Relaxed structures: Ga6AlP5As2

One point defect at a time was put into Ga6AlP5As2: P vacancy (site 5 of 5); As vacancy (site 1 of 2); As vacancy (site 2 of 2). The perfect cell has 42 atoms. Its lattice was held, and the atoms relaxed.

Ga6AlP5As2 (Cm), relaxed in HSE06:
{"group": "Cm", "cell": {"a": 12.963, "b": 3.91, "c": 11.72, "beta": 95.75}, "sites": [["Al", "2a", 0.2164, 0.5, 0.8586], ["As", "2a", 0.0354, 0, 0.3966], ["As", "2a", 0.4639, 0, 0.1038], ["Ga", "2a", 0.0015, 0, 0.9915], ["Ga", "2a", 0.074, 0.5, 0.2853], ["Ga", "2a", 0.1451, 0, 0.579], ["Ga", "2a", 0.282, 0, 0.1434], ["Ga", "2a", 0.3519, 0.5, 0.4298], ["Ga", "2a", 0.4291, 0, 0.7122], ["P", "2a", 0.1081, 0.5, 0.6831], ["P", "2a", 0.1803, 0, 0.9631], ["P", "2a", 0.2498, 0.5, 0.25], ["P", "2a", 0.32, 0, 0.5366], ["P", "2a", 0.3925, 0.5, 0.8169]]}

Ga6AlP5As2 (Cm), relaxed in PBEsol:
{"group": "Cm", "cell": {"a": 12.909, "b": 3.894, "c": 11.67, "beta": 95.75}, "sites": [["Al", "2a", 0.2166, 0.5, 0.8589], ["As", "2a", 0.0353, 0, 0.3967], ["As", "2a", 0.4637, 0, 0.1036], ["Ga", "2a", 0.0014, 0, 0.9912], ["Ga", "2a", 0.074, 0.5, 0.2853], ["Ga", "2a", 0.1452, 0, 0.579], ["Ga", "2a", 0.2819, 0, 0.1439], ["Ga", "2a", 0.3517, 0.5, 0.4299], ["Ga", "2a", 0.4292, 0, 0.7118], ["P", "2a", 0.1081, 0.5, 0.6828], ["P", "2a", 0.1802, 0, 0.9638], ["P", "2a", 0.2498, 0.5, 0.2502], ["P", "2a", 0.32, 0, 0.5365], ["P", "2a", 0.3929, 0.5, 0.8164]]}

Ga6AlP5As2 (Cm), relaxed in r2SCAN:
{"group": "Cm", "cell": {"a": 12.935, "b": 3.901, "c": 11.695, "beta": 95.75}, "sites": [["Al", "2a", 0.2164, 0.5, 0.8587], ["As", "2a", 0.0353, 0, 0.3964], ["As", "2a", 0.4638, 0, 0.1038], ["Ga", "2a", 0.0015, 0, 0.9917], ["Ga", "2a", 0.074, 0.5, 0.2853], ["Ga", "2a", 0.145, 0, 0.5786], ["Ga", "2a", 0.282, 0, 0.1437], ["Ga", "2a", 0.352, 0.5, 0.4299], ["Ga", "2a", 0.4292, 0, 0.712], ["P", "2a", 0.1081, 0.5, 0.6827], ["P", "2a", 0.1802, 0, 0.9635], ["P", "2a", 0.2497, 0.5, 0.2502], ["P", "2a", 0.32, 0, 0.5366], ["P", "2a", 0.3928, 0.5, 0.8168]]}

Ga6AlP5As2 (Cm), relaxed in r2SCAN+D3(BJ)-ATM:
{"group": "Cm", "cell": {"a": 12.89, "b": 3.888, "c": 11.654, "beta": 95.75}, "sites": [["Al", "2a", 0.2165, 0.5, 0.8587], ["As", "2a", 0.0353, 0, 0.3965], ["As", "2a", 0.4638, 0, 0.1038], ["Ga", "2a", 0.0015, 0, 0.9916], ["Ga", "2a", 0.074, 0.5, 0.2853], ["Ga", "2a", 0.145, 0, 0.5787], ["Ga", "2a", 0.282, 0, 0.1438], ["Ga", "2a", 0.3519, 0.5, 0.4299], ["Ga", "2a", 0.4292, 0, 0.712], ["P", "2a", 0.1081, 0.5, 0.6827], ["P", "2a", 0.1802, 0, 0.9636], ["P", "2a", 0.2498, 0.5, 0.2502], ["P", "2a", 0.32, 0, 0.5365], ["P", "2a", 0.3928, 0.5, 0.8167]]}

A neutral P vacancy (site 5 of 5) in Ga6AlP5As2 (Cm), 42-atom cell, spin-polarized, relaxed in HSE06:
41
Lattice="6.4813 5.8644 0.001 -6.4813 5.8644 -0.001 -1.1767 0 11.6606" pbc="T T T"
Ga -0.018 3.909 0.058
Ga -0.018 7.819 0.058
Ga 6.112 5.864 0.311
P -2.368 3.886 0.407
P -2.368 7.843 0.407
Al 3.601 3.976 1.583
Al -2.96 5.864 1.643
Al 3.601 7.753 1.583
P 1.252 3.951 2.078
P -5.272 5.864 2.136
P 1.252 7.778 2.078
Ga 0.659 1.967 3.336
Ga 0.619 5.864 3.341
Ga 0.659 9.762 3.336
P -1.72 1.94 3.647
P -1.72 9.789 3.647
P -1.742 5.864 3.679
Ga -2.361 3.901 4.883
Ga 4.14 5.864 4.9
Ga -2.361 7.828 4.883
P -4.674 3.894 5.406
P 1.812 5.864 5.398
P -4.674 7.834 5.406
Ga -5.249 5.864 6.634
Ga 1.257 3.922 6.669
Ga 1.257 7.806 6.669
As -1.171 3.89 7.028
As -1.171 7.839 7.028
As 5.293 5.864 7.051
Ga -1.829 5.864 8.292
Ga -1.835 1.958 8.369
Ga -1.835 9.771 8.369
P -4.148 5.864 8.736
P 2.322 3.922 8.794
P 2.322 7.807 8.794
Ga -4.725 3.929 9.993
Ga -4.725 7.8 9.993
Ga 1.82 5.864 10.145
As -0.616 5.864 10.412
As -0.671 1.869 10.518
As -0.671 9.86 10.518

A neutral P vacancy (site 5 of 5) in Ga6AlP5As2 (Cm), 42-atom cell, spin-polarized, relaxed in PBEsol:
41
Lattice="6.4546 5.8411 0.0009 -6.4546 5.8411 -0.0009 -1.1719 0 11.6114" pbc="T T T"
Ga -0.024 3.896 0.066
Ga -0.024 7.786 0.066
Ga 6.072 5.841 0.316
P -2.363 3.858 0.406
P -2.363 7.824 0.406
Al 3.593 4.035 1.516
Al 3.593 7.647 1.516
Al -2.955 5.841 1.631
P 1.249 3.939 2.07
P -5.264 5.841 2.137
P 1.249 7.744 2.07
Ga 0.652 1.968 3.327
Ga 0.612 5.841 3.327
Ga 0.652 9.714 3.327
P -1.72 1.927 3.606
P -1.72 9.755 3.606
P -1.738 5.841 3.666
Ga -2.357 3.877 4.846
Ga -2.357 7.806 4.846
Ga 4.131 5.841 4.869
P -4.655 3.873 5.392
P 1.81 5.841 5.376
P -4.655 7.809 5.392
Ga -5.225 5.841 6.605
Ga 1.258 3.916 6.653
Ga 1.258 7.766 6.653
As -1.167 3.868 6.99
As 5.27 5.841 7.022
As -1.167 7.814 6.99
Ga -1.816 5.841 8.245
Ga -1.829 1.95 8.341
Ga -1.829 9.732 8.341
P -4.127 5.841 8.698
P 2.31 3.921 8.783
P 2.31 7.762 8.783
Ga -4.697 3.916 9.953
Ga -4.697 7.766 9.953
Ga 1.834 5.841 10.177
As -0.606 5.841 10.368
As -0.666 1.857 10.482
As -0.666 9.826 10.482

A neutral P vacancy (site 5 of 5) in Ga6AlP5As2 (Cm), 42-atom cell, spin-polarized, relaxed in r2SCAN:
41
Lattice="6.4677 5.8521 0.0009 -6.4677 5.8521 -0.0009 -1.1743 0 11.636" pbc="T T T"
Ga -0.021 3.902 0.059
Ga -0.021 7.802 0.059
Ga 6.123 5.852 0.301
P -2.364 3.874 0.404
P -2.364 7.83 0.404
Al 3.59 3.988 1.564
Al -2.953 5.852 1.639
Al 3.59 7.716 1.564
P 1.243 3.942 2.075
P -5.263 5.852 2.138
P 1.243 7.762 2.075
Ga 0.651 1.965 3.333
Ga 0.613 5.852 3.336
Ga 0.651 9.74 3.333
P -1.722 1.934 3.636
P -1.722 9.77 3.636
P -1.74 5.852 3.677
Ga -2.357 3.89 4.873
Ga 4.132 5.852 4.892
Ga -2.357 7.814 4.873
P -4.665 3.884 5.397
P 1.808 5.852 5.388
P -4.665 7.82 5.397
Ga -5.237 5.852 6.619
Ga 1.254 3.917 6.658
Ga 1.254 7.787 6.658
As -1.169 3.881 7.014
As 5.284 5.852 7.036
As -1.169 7.823 7.014
Ga -1.824 5.852 8.272
Ga -1.829 1.952 8.351
Ga -1.829 9.752 8.351
P -4.137 5.852 8.715
P 2.319 3.919 8.78
P 2.319 7.785 8.78
Ga -4.708 3.92 9.969
Ga -4.708 7.784 9.969
Ga 1.815 5.852 10.139
As -0.616 5.852 10.389
As -0.662 1.871 10.492
As -0.662 9.834 10.492

A neutral P vacancy (site 5 of 5) in Ga6AlP5As2 (Cm), 42-atom cell, spin-polarized, relaxed in r2SCAN+D3(BJ)-ATM:
41
Lattice="6.4449 5.8316 0.0009 -6.4449 5.8316 -0.0009 -1.1701 0 11.595" pbc="T T T"
Ga -0.023 3.89 0.061
Ga -0.023 7.773 0.061
Ga 6.095 5.832 0.305
P -2.358 3.855 0.405
P -2.358 7.808 0.405
Al 3.585 4.001 1.541
Al 3.585 7.663 1.541
Al -2.943 5.832 1.632
P 1.244 3.931 2.066
P -5.245 5.832 2.132
P 1.244 7.732 2.066
Ga 0.651 1.961 3.321
Ga 0.611 5.832 3.324
Ga 0.651 9.702 3.321
P -1.716 1.926 3.616
P -1.716 9.738 3.616
P -1.734 5.832 3.664
Ga -2.35 3.873 4.851
Ga 4.121 5.832 4.871
Ga -2.35 7.79 4.851
P -4.648 3.869 5.381
P 1.803 5.832 5.369
P -4.648 7.795 5.381
Ga 1.25 3.905 6.638
Ga -5.218 5.832 6.596
Ga 1.25 7.758 6.638
As -1.166 3.865 6.986
As 5.264 5.832 7.012
As -1.166 7.798 6.986
Ga -1.817 5.832 8.239
Ga -1.825 1.945 8.324
Ga -1.825 9.718 8.324
P -4.123 5.832 8.685
P 2.308 3.908 8.756
P 2.308 7.755 8.756
Ga -4.693 3.908 9.937
Ga -4.693 7.755 9.937
Ga 1.81 5.832 10.119
As -0.615 5.832 10.352
As -0.663 1.862 10.459
As -0.663 9.802 10.459

A neutral As vacancy (site 1 of 2) in Ga6AlP5As2 (Cm), 42-atom cell, spin-polarized, relaxed in HSE06:
41
Lattice="6.4813 5.8644 0.001 -6.4813 5.8644 -0.001 -1.1767 0 11.6606" pbc="T T T"
Ga -0.054 3.886 0.07
Ga -6.47 5.864 0.107
Ga -0.054 7.843 0.07
P -2.393 3.902 0.434
P 4.113 5.864 0.419
P -2.393 7.826 0.434
Al 3.502 3.927 1.652
Al -2.967 5.864 1.663
Al 3.502 7.802 1.652
P 1.164 3.908 2.117
P 1.164 7.821 2.117
P -5.298 5.864 2.153
Ga 0.553 1.956 3.338
Ga 0.553 9.773 3.338
Ga 0.581 5.864 3.354
P -1.793 1.935 3.707
P -1.776 5.864 3.727
P -1.793 9.794 3.707
Ga -2.336 3.886 4.933
Ga -2.336 7.842 4.933
Ga 4.164 5.864 5.05
P -4.707 3.867 5.387
P 1.774 5.864 5.419
P -4.707 7.862 5.387
Ga -4.907 5.864 6.559
Ga 1.185 3.93 6.68
Ga 1.185 7.799 6.68
As -1.218 3.714 7.102
As -1.218 8.015 7.102
Ga -1.799 1.429 8.286
Ga -1.787 5.864 8.296
Ga -1.799 10.299 8.286
P 2.373 3.959 8.731
P 2.373 7.77 8.731
P -4.136 5.864 8.755
Ga -4.652 3.868 9.979
Ga 1.764 5.864 9.999
Ga -4.652 7.861 9.979
As -0.586 1.931 10.406
As -0.586 9.798 10.406
As -0.632 5.864 10.45

A neutral As vacancy (site 1 of 2) in Ga6AlP5As2 (Cm), 42-atom cell, spin-polarized, relaxed in PBEsol (doubtful):
41
Lattice="6.4546 5.8411 0.0009 -6.4546 5.8411 -0.0009 -1.1719 0 11.6114" pbc="T T T"
Ga -0.052 3.869 0.063
Ga -6.436 5.841 0.094
Ga -0.052 7.814 0.063
P -2.378 3.88 0.436
P 4.104 5.841 0.408
P -2.378 7.803 0.436
Al 3.493 3.922 1.662
Al -2.955 5.841 1.657
Al 3.493 7.76 1.662
P 1.155 3.891 2.107
P -5.285 5.841 2.143
P 1.155 7.792 2.107
Ga 0.548 1.951 3.331
Ga 0.586 5.841 3.341
Ga 0.548 9.731 3.331
P -1.782 1.915 3.728
P -1.762 5.841 3.716
P -1.782 9.767 3.728
Ga -2.334 3.879 4.917
Ga -2.334 7.803 4.917
Ga 4.191 5.841 5.119
P -4.692 3.852 5.366
P 1.792 5.841 5.4
P -4.692 7.83 5.366
Ga -4.981 5.841 6.536
Ga 1.179 3.916 6.646
Ga 1.179 7.766 6.646
As -1.217 3.703 7.074
As -1.217 7.98 7.074
Ga -1.786 1.419 8.207
Ga -1.786 10.264 8.207
Ga -1.798 5.841 8.255
P 2.372 3.944 8.684
P -4.134 5.841 8.711
P 2.372 7.739 8.684
Ga -4.623 3.853 9.934
Ga 1.76 5.841 9.947
Ga -4.623 7.829 9.934
As -0.582 1.923 10.336
As -0.582 9.759 10.336
As -0.632 5.841 10.399

A neutral As vacancy (site 1 of 2) in Ga6AlP5As2 (Cm), 42-atom cell, spin-polarized, relaxed in r2SCAN:
41
Lattice="6.4677 5.8521 0.0009 -6.4677 5.8521 -0.0009 -1.1743 0 11.636" pbc="T T T"
Ga -0.053 3.878 0.067
Ga -6.455 5.852 0.103
Ga -0.053 7.827 0.067
P -2.386 3.893 0.429
P 4.106 5.852 0.413
P -2.386 7.811 0.429
Al 3.496 3.92 1.651
Al -2.961 5.852 1.659
Al 3.496 7.785 1.651
P 1.158 3.9 2.113
P -5.293 5.852 2.149
P 1.158 7.805 2.113
Ga 0.549 1.953 3.334
Ga 0.579 5.852 3.349
Ga 0.549 9.751 3.334
P -1.79 1.93 3.709
P -1.772 5.852 3.724
P -1.79 9.774 3.709
Ga -2.333 3.881 4.927
Ga -2.333 7.824 4.927
Ga 4.162 5.852 5.056
P -4.7 3.861 5.378
P 1.774 5.852 5.407
P -4.7 7.843 5.378
Ga -4.917 5.852 6.548
Ga 1.184 3.922 6.664
Ga 1.184 7.782 6.664
As -1.214 3.711 7.087
As -1.214 7.993 7.087
Ga -1.792 1.428 8.259
Ga -1.786 5.852 8.28
Ga -1.792 10.276 8.259
P 2.371 3.95 8.71
P -4.129 5.852 8.734
P 2.371 7.754 8.71
Ga -4.641 3.86 9.955
Ga 1.761 5.852 9.973
Ga -4.641 7.844 9.955
As -0.584 1.927 10.38
As -0.63 5.852 10.427
As -0.584 9.777 10.38

A neutral As vacancy (site 1 of 2) in Ga6AlP5As2 (Cm), 42-atom cell, spin-polarized, relaxed in r2SCAN+D3(BJ)-ATM:
41
Lattice="6.4449 5.8316 0.0009 -6.4449 5.8316 -0.0009 -1.1701 0 11.595" pbc="T T T"
Ga -0.052 3.863 0.065
Ga -6.429 5.832 0.101
Ga -0.052 7.8 0.065
P -2.377 3.878 0.43
P 4.094 5.832 0.411
P -2.377 7.785 0.43
Al 3.484 3.908 1.647
Al 3.484 7.756 1.647
Al -2.951 5.832 1.654
P 1.153 3.885 2.104
P -5.274 5.832 2.142
P 1.153 7.778 2.104
Ga 0.545 1.947 3.323
Ga 0.578 5.832 3.337
Ga 0.545 9.716 3.323
P -1.786 1.92 3.701
P -1.765 5.832 3.712
P -1.786 9.743 3.701
Ga -2.328 3.868 4.91
Ga -2.328 7.795 4.91
Ga 4.153 5.832 5.054
P -4.688 3.849 5.36
P 1.77 5.832 5.389
P -4.688 7.814 5.36
Ga -4.918 5.832 6.53
Ga 1.18 3.909 6.64
Ga 1.18 7.754 6.64
As -1.21 3.696 7.063
As -1.21 7.967 7.063
Ga -1.778 1.418 8.22
Ga -1.778 10.245 8.22
Ga -1.782 5.832 8.25
P 2.369 3.938 8.676
P -4.118 5.832 8.704
P 2.369 7.725 8.676
Ga -4.621 3.844 9.92
Ga 1.757 5.832 9.937
Ga -4.621 7.819 9.92
As -0.58 1.921 10.338
As -0.58 9.742 10.338
As -0.627 5.832 10.389

A neutral As vacancy (site 2 of 2) in Ga6AlP5As2 (Cm), 42-atom cell, spin-polarized, relaxed in HSE06:
41
Lattice="6.4813 5.8644 0.001 -6.4813 5.8644 -0.001 -1.1767 0 11.6606" pbc="T T T"
Ga -0.036 4.427 0.071
Ga 6.465 5.864 0.057
Ga -0.036 7.302 0.071
P -2.377 3.953 0.416
P 4.077 5.864 0.426
P -2.377 7.775 0.416
Al 3.518 3.875 1.638
Al 3.518 7.854 1.638
Al -3.023 5.864 1.653
P 1.183 3.94 2.103
P -5.347 5.864 2.127
P 1.183 7.789 2.103
Ga 0.559 1.978 3.32
Ga 0.559 9.751 3.32
Ga 0.619 5.864 3.373
P -1.784 1.958 3.697
P -1.766 5.864 3.681
P -1.784 9.771 3.697
Ga -2.386 3.924 4.906
Ga 4.114 5.864 4.926
Ga -2.386 7.805 4.906
P -4.709 3.909 5.382
P 1.795 5.864 5.424
P -4.709 7.819 5.382
Ga 1.218 3.906 6.629
Ga -5.225 5.864 6.648
Ga 1.218 7.823 6.629
As -1.192 3.947 7.052
As 5.317 5.864 7.071
As -1.192 7.782 7.052
Ga -1.76 1.984 8.354
Ga -1.76 9.745 8.354
Ga -1.726 5.864 8.512
P 2.351 3.863 8.724
P 2.351 7.866 8.724
P -4.123 5.864 8.763
Ga 2.145 5.864 9.881
Ga -4.729 3.931 10.017
Ga -4.729 7.798 10.017
As -0.636 2.152 10.515
As -0.636 9.577 10.515

A neutral As vacancy (site 2 of 2) in Ga6AlP5As2 (Cm), 42-atom cell, spin-polarized, relaxed in PBEsol (doubtful):
41
Lattice="6.4546 5.8411 0.0009 -6.4546 5.8411 -0.0009 -1.1719 0 11.6114" pbc="T T T"
Ga -0.031 4.401 0.041
Ga 6.411 5.841 0.048
Ga -0.031 7.281 0.041
P -2.361 3.935 0.399
P 4.034 5.841 0.396
P -2.361 7.747 0.399
Al 3.508 3.865 1.629
Al -3.013 5.841 1.638
Al 3.508 7.817 1.629
P 1.172 3.926 2.08
P -5.339 5.841 2.109
P 1.172 7.756 2.08
Ga 0.554 1.968 3.3
Ga 0.554 9.714 3.3
Ga 0.618 5.841 3.357
P -1.774 1.953 3.696
P -1.754 5.841 3.667
P -1.774 9.729 3.696
Ga -2.371 3.918 4.899
Ga 4.101 5.841 4.914
Ga -2.371 7.765 4.899
P -4.687 3.895 5.351
P 1.788 5.841 5.403
P -4.687 7.787 5.351
Ga 1.213 3.882 6.601
Ga -5.177 5.841 6.623
Ga 1.213 7.8 6.601
As -1.185 3.944 7.05
As 5.313 5.841 7.047
As -1.185 7.738 7.05
Ga -1.761 1.967 8.324
Ga -1.761 9.715 8.324
Ga -1.628 5.841 8.58
P 2.335 3.847 8.682
P -4.051 5.841 8.73
P 2.335 7.835 8.682
Ga 1.989 5.841 9.829
Ga -4.706 3.92 9.959
Ga -4.706 7.762 9.959
As -0.633 2.137 10.472
As -0.633 9.545 10.472

A neutral As vacancy (site 2 of 2) in Ga6AlP5As2 (Cm), 42-atom cell, spin-polarized, relaxed in r2SCAN:
41
Lattice="6.4677 5.8521 0.0009 -6.4677 5.8521 -0.0009 -1.1743 0 11.636" pbc="T T T"
Ga -0.031 4.413 0.061
Ga 6.449 5.852 0.055
Ga -0.031 7.291 0.061
P -2.369 3.945 0.409
P 4.067 5.852 0.418
P -2.369 7.759 0.409
Al 3.512 3.867 1.634
Al -3.016 5.852 1.649
Al 3.512 7.838 1.634
P 1.177 3.932 2.097
P -5.34 5.852 2.123
P 1.177 7.772 2.097
Ga 0.556 1.974 3.314
Ga 0.556 9.73 3.314
Ga 0.615 5.852 3.368
P -1.781 1.955 3.695
P -1.763 5.852 3.679
P -1.781 9.75 3.695
Ga -2.38 3.917 4.903
Ga 4.105 5.852 4.92
Ga -2.38 7.787 4.903
P -4.699 3.901 5.37
P 1.79 5.852 5.414
P -4.699 7.803 5.37
Ga 1.214 3.896 6.615
Ga -5.213 5.852 6.633
Ga 1.214 7.808 6.615
As -1.19 3.94 7.044
As -1.19 7.764 7.044
As 5.308 5.852 7.057
Ga -1.758 1.977 8.336
Ga -1.758 9.727 8.336
Ga -1.713 5.852 8.509
P 2.345 3.857 8.704
P -4.109 5.852 8.741
P 2.345 7.848 8.704
Ga 2.122 5.852 9.859
Ga -4.716 3.924 9.99
Ga -4.716 7.781 9.99
As -0.631 2.142 10.488
As -0.631 9.562 10.488

A neutral As vacancy (site 2 of 2) in Ga6AlP5As2 (Cm), 42-atom cell, spin-polarized, relaxed in r2SCAN+D3(BJ)-ATM:
41
Lattice="6.4449 5.8316 0.0009 -6.4449 5.8316 -0.0009 -1.1701 0 11.595" pbc="T T T"
Ga -0.025 4.403 0.051
Ga 6.422 5.832 0.054
Ga -0.025 7.26 0.051
P -2.355 3.932 0.404
P 4.048 5.832 0.416
P -2.355 7.731 0.404
Al 3.501 3.852 1.628
Al -3.005 5.832 1.642
Al 3.501 7.811 1.628
P 1.173 3.918 2.085
P -5.322 5.832 2.114
P 1.173 7.745 2.085
Ga 0.554 1.968 3.301
Ga 0.554 9.696 3.301
Ga 0.615 5.832 3.355
P -1.774 1.949 3.684
P -1.755 5.832 3.665
P -1.774 9.714 3.684
Ga -2.371 3.905 4.887
Ga 4.092 5.832 4.904
Ga -2.371 7.758 4.887
P -4.683 3.887 5.35
P -4.683 7.776 5.35
P 1.784 5.832 5.395
Ga 1.208 3.881 6.592
Ga -5.19 5.832 6.61
Ga 1.208 7.782 6.592
As -1.187 3.929 7.024
As 5.292 5.832 7.034
As -1.187 7.734 7.024
Ga -1.755 1.969 8.309
Ga -1.755 9.694 8.309
Ga -1.694 5.832 8.498
P 2.332 3.843 8.674
P -4.087 5.832 8.711
P 2.332 7.82 8.674
Ga 2.089 5.832 9.826
Ga -4.7 3.911 9.954
Ga -4.7 7.752 9.954
As -0.63 2.136 10.453
As -0.63 9.527 10.453
